Orthorhombic Cs2HfI3Cl3 from first principles

Cs2HfI3Cl3 was modelled from Cs2ZrI6 (Fm-3m) by replacing 50% of the I by Cl in an ordered pattern, then replacing Zr by Hf.

Method
We optimised the atoms and lattice with plane-wave HSE06 in VASP, keeping the symmetry. We then ran G0W0@HSE06 (VASP) on the result. For comparison we relaxed it with r2SCAN (VASP).

Computing times, on virtual CPUs of a shared AMD EPYC server
Method | k-points | One run
HSE06 (VASP) | 3×3×3 | not given
r2SCAN (VASP) | 4×4×4 | not given
r2SCAN+rVV10 (VASP) | 4×4×4 | not given
TASK (GPAW) | 4×4×4 | 15 min on 8 CPUs
DSH (VASP) | 2×2×2 | not given
G0W0@HSE06 (VASP) | 2×2×2 | not given
evGW0@r2SCAN (VASP) | 2×2×2 | not given
G0W0+BSE (VASP) | 4×4×4 | not given
One run is the wall time to compute the 9-atom cell from scratch, at fixed geometry with those k-points, plus any analysis of its bands, orbitals and charges, which differs between methods. One run of DSH (VASP) leaves out the run for its permittivity. Semilocal runs correct the energies, forces and stresses of HSE06 (VASP) for a coarse k-mesh, and a single run's time leaves them out. The time of a method with +BSE in its name includes its semilocal bands and screening, but not the run whose gap it borrows.

The G0W0@HSE06 gap is rough, as its basis and k-mesh aren't fully converged. Spin-orbit coupling is left out of the properties listed below, though the crystal holds I. The formation energy's elemental references include the I2 molecule.

Structure
The crystal is orthorhombic (Fmm2). Its primitive cell in fractional coordinates:
a, b, c = 8.076, 8.189, 8.024 Å; α, β, γ = 59.74°, 61.15°, 59.11°
Hf 0.0088 0.0088 0.9912
I 0.7522 0.2504 0.2478
I 0.2504 0.7522 0.7496
I 0.7607 0.7607 0.2393
Cl 0.2214 0.7891 0.2109
Cl 0.7891 0.2214 0.7786
Cl 0.216 0.216 0.784
Cs 0.2507 0.2507 0.2493
Cs 0.7507 0.7507 0.7493

Stability
At 0 K, the machine-learned potential SevenNet-l3i5+D3(BJ) finds a vibration that is very soft or unstable.

Properties
Property | Method and value
Band gap (eV) | HSE06 gives 3.40, G0W0@HSE06 gives 4.82, r2SCAN gives 2.67
Formation energy (eV/atom) | HSE06 gives −1.821, r2SCAN gives −1.965
Volume per atom (Å³) | HSE06 gives 41.66, r2SCAN gives 39.97
Harmonic-mean hole mass (m_e) | r2SCAN gives 0.77

In HSE06 the gap is nearly direct; the valence edge is mainly I p. The self-consistent evGW0@r2SCAN in the program VASP gives a band gap of 5.16 eV. Excitons were added by the Bethe-Salpeter equation (G0W0+BSE, in VASP), on r2SCAN bands moved rigidly to the gap of G0W0@HSE06. In tests, such excitons' binding energies lay 10 to 90% above those of published calculations. The ions are held still. In a polar crystal their screening weakens the real binding, at times severalfold if it is well under 1 eV. The equation's k-mesh and limited bands can put its refractive index 5% off, or 10% near the absorption edge. Too narrow a borrowed gap puts the excitons too low by as much, and an index too high. In G0W0+BSE, the lowest direct exciton's binding energy is 1.28 eV, the lowest bright exciton's energy is 3.58 eV and the mean refractive index at 589 nm is 1.83. The binding energy counts from the smallest direct gap, and that exciton is bright.